Relaxed structures: Mg6GaSn

One point defect at a time was put into Mg6GaSn: Mg vacancy (next to 4 Ga and 8 Mg); Ga-on-Mg antisite (next to 8 Mg and 4 Sn). The perfect cell has 32 atoms. Its lattice was held, and the atoms relaxed.

Mg6GaSn (P4/mmm), relaxed in vdW-DF3-opt1 (Quantum ESPRESSO):
{"group": "P4/mmm", "cell": {"a": 4.398, "c": 8.678}, "sites": [["Ga", "1c", 0.5, 0.5, 0], ["Mg", "1a", 0, 0, 0], ["Mg", "1b", 0, 0, 0.5], ["Mg", "4i", 0, 0.5, 0.2406], ["Sn", "1d", 0.5, 0.5, 0.5]]}

Mg6GaSn (P4/mmm), relaxed in r2SCAN+D3(BJ) (our DFT code):
{"group": "P4/mmm", "cell": {"a": 4.361, "c": 8.654}, "sites": [["Ga", "1c", 0.5, 0.5, 0], ["Mg", "1a", 0, 0, 0], ["Mg", "1b", 0, 0, 0.5], ["Mg", "4i", 0, 0.5, 0.2399], ["Sn", "1d", 0.5, 0.5, 0.5]]}

A neutral Mg vacancy (next to 4 Ga and 8 Mg) in Mg6GaSn (P4/mmm), 32-atom cell, relaxed in r2SCAN (our DFT code):
{"group": "I4/mmm", "cell": {"a": 8.793, "c": 17.463}, "sites": [["Ga", "8h", 0.2409, 0.2409, 0.5], ["Mg", "2b", 0, 0, 0.5], ["Mg", "4c", 0, 0.5, 0], ["Mg", "4d", 0, 0.5, 0.25], ["Mg", "4e", 0, 0, 0.2458], ["Mg", "16n", 0, 0.244, 0.1119], ["Mg", "16n", 0, 0.2496, 0.3782], ["Sn", "8f", 0.25, 0.25, 0.25]]}

A neutral Mg vacancy (next to 4 Ga and 8 Mg) in Mg6GaSn (P4/mmm), 32-atom cell, relaxed in PBEsol (VASP):
{"group": "I4/mmm", "cell": {"a": 8.803, "c": 17.362}, "sites": [["Ga", "8h", 0.2408, 0.2408, 0.5], ["Mg", "2b", 0, 0, 0.5], ["Mg", "4c", 0, 0.5, 0], ["Mg", "4d", 0, 0.5, 0.25], ["Mg", "4e", 0, 0, 0.2458], ["Mg", "16n", 0, 0.2433, 0.1115], ["Mg", "16n", 0, 0.2499, 0.378], ["Sn", "8f", 0.25, 0.25, 0.25]]}

A neutral Mg vacancy (next to 4 Ga and 8 Mg) in Mg6GaSn (P4/mmm), 32-atom cell, relaxed in LDA (our DFT code):
{"group": "I4/mmm", "cell": {"a": 8.691, "c": 17.133}, "sites": [["Ga", "8h", 0.2406, 0.2406, 0.5], ["Mg", "2b", 0, 0, 0.5], ["Mg", "4c", 0, 0.5, 0], ["Mg", "4d", 0, 0.5, 0.25], ["Mg", "4e", 0, 0, 0.2456], ["Mg", "16n", 0, 0.2431, 0.1111], ["Mg", "16n", 0, 0.2498, 0.3782], ["Sn", "8f", 0.25, 0.25, 0.25]]}

A neutral Mg vacancy (next to 4 Ga and 8 Mg) in Mg6GaSn (P4/mmm), 32-atom cell, relaxed in vdW-DF3-opt1 (Quantum ESPRESSO):
{"group": "I4/mmm", "cell": {"a": 8.797, "c": 17.355}, "sites": [["Ga", "8h", 0.241, 0.241, 0.5], ["Mg", "2b", 0, 0, 0.5], ["Mg", "4c", 0, 0.5, 0], ["Mg", "4d", 0, 0.5, 0.25], ["Mg", "4e", 0, 0, 0.2454], ["Mg", "16n", 0, 0.2431, 0.1114], ["Mg", "16n", 0, 0.2498, 0.3778], ["Sn", "8f", 0.25, 0.25, 0.25]]}

A neutral Mg vacancy (next to 4 Ga and 8 Mg) in Mg6GaSn (P4/mmm), 32-atom cell, relaxed in r2SCAN+D3(BJ) (our DFT code):
{"group": "I4/mmm", "cell": {"a": 8.722, "c": 17.308}, "sites": [["Ga", "8h", 0.241, 0.241, 0.5], ["Mg", "2b", 0, 0, 0.5], ["Mg", "4c", 0, 0.5, 0], ["Mg", "4d", 0, 0.5, 0.25], ["Mg", "4e", 0, 0, 0.2459], ["Mg", "16n", 0, 0.2437, 0.1117], ["Mg", "16n", 0, 0.2497, 0.3783], ["Sn", "8f", 0.25, 0.25, 0.25]]}

A neutral Ga-on-Mg antisite (next to 8 Mg and 4 Sn) in Mg6GaSn (P4/mmm), 32-atom cell, relaxed in r2SCAN (our DFT code):
{"group": "I4/mmm", "cell": {"a": 8.793, "c": 17.463}, "sites": [["Ga", "2a", 0, 0, 0], ["Ga", "8f", 0.25, 0.25, 0.25], ["Mg", "2b", 0, 0, 0.5], ["Mg", "4c", 0, 0.5, 0], ["Mg", "4d", 0, 0.5, 0.25], ["Mg", "4e", 0, 0, 0.2496], ["Mg", "16n", 0, 0.2475, 0.1271], ["Mg", "16n", 0, 0.2504, 0.3691], ["Sn", "8h", 0.2466, 0.2466, 0.5]]}

A neutral Ga-on-Mg antisite (next to 8 Mg and 4 Sn) in Mg6GaSn (P4/mmm), 32-atom cell, relaxed in PBEsol (VASP):
{"group": "I4/mmm", "cell": {"a": 8.803, "c": 17.362}, "sites": [["Ga", "2a", 0, 0, 0], ["Ga", "8f", 0.25, 0.25, 0.25], ["Mg", "2b", 0, 0, 0.5], ["Mg", "4c", 0, 0.5, 0], ["Mg", "4d", 0, 0.5, 0.25], ["Mg", "4e", 0, 0, 0.2494], ["Mg", "16n", 0, 0.2475, 0.127], ["Mg", "16n", 0, 0.2504, 0.3692], ["Sn", "8h", 0.247, 0.247, 0.5]]}

A neutral Ga-on-Mg antisite (next to 8 Mg and 4 Sn) in Mg6GaSn (P4/mmm), 32-atom cell, relaxed in LDA (our DFT code):
{"group": "I4/mmm", "cell": {"a": 8.691, "c": 17.133}, "sites": [["Ga", "2a", 0, 0, 0], ["Ga", "8f", 0.25, 0.25, 0.25], ["Mg", "2b", 0, 0, 0.5], ["Mg", "4c", 0, 0.5, 0], ["Mg", "4d", 0, 0.5, 0.25], ["Mg", "4e", 0, 0, 0.2494], ["Mg", "16n", 0, 0.2474, 0.1272], ["Mg", "16n", 0, 0.2504, 0.3689], ["Sn", "8h", 0.2467, 0.2467, 0.5]]}

A neutral Ga-on-Mg antisite (next to 8 Mg and 4 Sn) in Mg6GaSn (P4/mmm), 32-atom cell, relaxed in vdW-DF3-opt1 (Quantum ESPRESSO):
{"group": "I4/mmm", "cell": {"a": 8.797, "c": 17.355}, "sites": [["Ga", "2a", 0, 0, 0], ["Ga", "8f", 0.25, 0.25, 0.25], ["Mg", "2b", 0, 0, 0.5], ["Mg", "4c", 0, 0.5, 0], ["Mg", "4d", 0, 0.5, 0.25], ["Mg", "4e", 0, 0, 0.249], ["Mg", "16n", 0, 0.2476, 0.1267], ["Mg", "16n", 0, 0.2503, 0.3691], ["Sn", "8h", 0.2459, 0.2459, 0.5]]}

A neutral Ga-on-Mg antisite (next to 8 Mg and 4 Sn) in Mg6GaSn (P4/mmm), 32-atom cell, relaxed in r2SCAN+D3(BJ) (our DFT code):
{"group": "I4/mmm", "cell": {"a": 8.722, "c": 17.308}, "sites": [["Ga", "2a", 0, 0, 0], ["Ga", "8f", 0.25, 0.25, 0.25], ["Mg", "2b", 0, 0, 0.5], ["Mg", "4c", 0, 0.5, 0], ["Mg", "4d", 0, 0.5, 0.25], ["Mg", "4e", 0, 0, 0.2498], ["Mg", "16n", 0, 0.2474, 0.1274], ["Mg", "16n", 0, 0.2505, 0.3691], ["Sn", "8h", 0.2468, 0.2468, 0.5]]}
